Relaxed structures: InGaSSe

In InGaSSe, one S atom in 9 was replaced by Cl or Sb. All runs used one cell of 36 atoms, in which the atoms and the lattice relaxed.

InGaSSe (Cm), relaxed in PBE+D3(BJ) (VASP):
{"group": "Cm", "cell": {"a": 11.06, "b": 3.881, "c": 4.603, "beta": 110.35}, "sites": [["Ga", "2a", 0.3787, 0.5, 0.0363], ["In", "2a", 0.1025, 0, 0.9497], ["S", "2a", 0.1689, 0.5, 0.6653], ["Se", "2a", 0.3499, 0, 0.3486]]}

Cl substituting for S in InGaSSe (Cm), 1 in 9, relaxed in PBE+D3(BJ) (VASP):
36
Lattice="7.2685 5.873 -3.9666 -7.2685 5.873 3.9666 9.7234 0 4.2291" pbc="T T T"
S 4.797 3.869 -2.543
S 4.797 7.877 -2.543
Se 13.478 5.873 -1.217
In 4.495 2.178 -0.143
In 4.495 9.568 -0.143
Ga 1.421 3.912 -0.037
Ga 7.088 5.873 -0.006
Ga 1.421 7.834 -0.037
In 4.418 5.873 0.199
In 15.677 5.873 0.342
In 10.075 3.9 0.353
In 10.075 7.846 0.353
S 3.272 3.894 1.433
S -2.435 5.873 1.371
S 3.272 7.852 1.433
S 8.91 1.937 1.597
S 8.871 5.873 1.569
S 8.91 9.809 1.597
Se 0.694 1.929 2.607
Se 0.68 5.873 2.634
Se 0.694 9.817 2.607
Se 6.281 3.901 2.717
Se 6.281 7.845 2.717
Se 11.934 5.873 2.824
Se 11.852 1.89 2.882
Se 11.852 9.856 2.882
Ga -0.118 3.91 3.983
Ga -0.118 7.836 3.983
Ga 5.451 1.983 4.106
Ga 5.495 5.873 4.059
Ga 5.451 9.762 4.106
Ga -5.923 5.873 4.15
In 8.479 3.923 4.314
In 2.848 5.873 4.286
In 8.479 7.823 4.314
Cl -3.793 5.873 5.44

Sb substituting for S in InGaSSe (Cm), 1 in 9, relaxed in PBE+D3(BJ) (VASP):
36
Lattice="7.138 5.8738 -4.2617 -7.138 5.8738 4.2617 9.4852 0 4.4133" pbc="T T T"
Sb 10.325 5.874 -2.349
Se 7.776 3.939 -1.443
Se 13.303 5.874 -1.373
Se 7.776 7.809 -1.443
Ga 1.392 3.921 -0.203
Ga 1.392 7.826 -0.203
Ga 6.941 5.874 -0.095
In 4.308 5.874 0.18
In 4.312 2.042 0.27
In 9.882 3.948 0.35
In 15.422 5.874 0.336
In 9.882 7.799 0.35
In 4.312 9.706 0.27
S -2.373 1.966 1.422
S 3.085 3.991 1.427
S 3.085 7.756 1.427
S -2.373 9.782 1.422
S 8.69 1.963 1.511
S 8.634 5.874 1.548
Se 6.143 3.901 2.864
Se 0.578 5.874 2.853
Se 11.698 5.874 2.861
Se 6.143 7.847 2.864
Ga -5.715 5.874 4.086
Ga -0.18 3.889 4.174
Ga 5.337 5.874 4.188
Ga -0.18 7.858 4.174
Ga 5.368 1.968 4.262
Ga 5.368 9.78 4.262
In 2.713 5.874 4.549
In 8.258 3.922 4.584
In 8.258 7.826 4.584
S 1.553 3.911 5.772
S 7.066 5.874 5.786
Se 4.59 3.907 7.162
Se 4.59 7.84 7.162
